Relaxed structures: Mo3WTe8

In a sheet of Mo3WTe8, every Te atom was replaced by S or Se. Each began in the structure of Mo3WTe8, and the atoms and the in-plane lattice relaxed within its symmetry.

A sheet of Mo3WS8, relaxed in PBE (GPAW):
12
Lattice="0 -6.3754 0 5.7246 3.1877 0 0 0 16.6758" pbc="T T F"
S 5.238 -2.394 6.6
S 5.238 0.8 6.6
S 2.412 -3.985 7.007
S 2.415 -0.797 7.01
Mo 4.595 -0.797 8.262
W 4.584 2.391 8.263
Mo 1.133 -5.581 8.408
Mo 1.133 -2.388 8.408
S 3.32 -2.39 9.661
S 3.32 0.796 9.661
S 0.488 -3.985 10.065
S 0.472 -0.797 10.072

A sheet of Mo3WSe8, relaxed in PBE (GPAW):
12
Lattice="0 -6.5787 0 5.9621 3.2893 0 0 0 16.8546" pbc="T T F"
Se 5.464 -2.467 6.547
Se 5.464 0.822 6.547
Se 2.53 -4.112 7.02
Se 2.535 -0.822 7.023
Mo 4.83 -0.822 8.343
W 4.823 2.467 8.343
Mo 1.135 -5.76 8.506
Mo 1.135 -2.463 8.506
Se 3.435 -2.466 9.827
Se 3.435 0.822 9.827
Se 0.498 -4.112 10.295
Se 0.486 -0.822 10.304
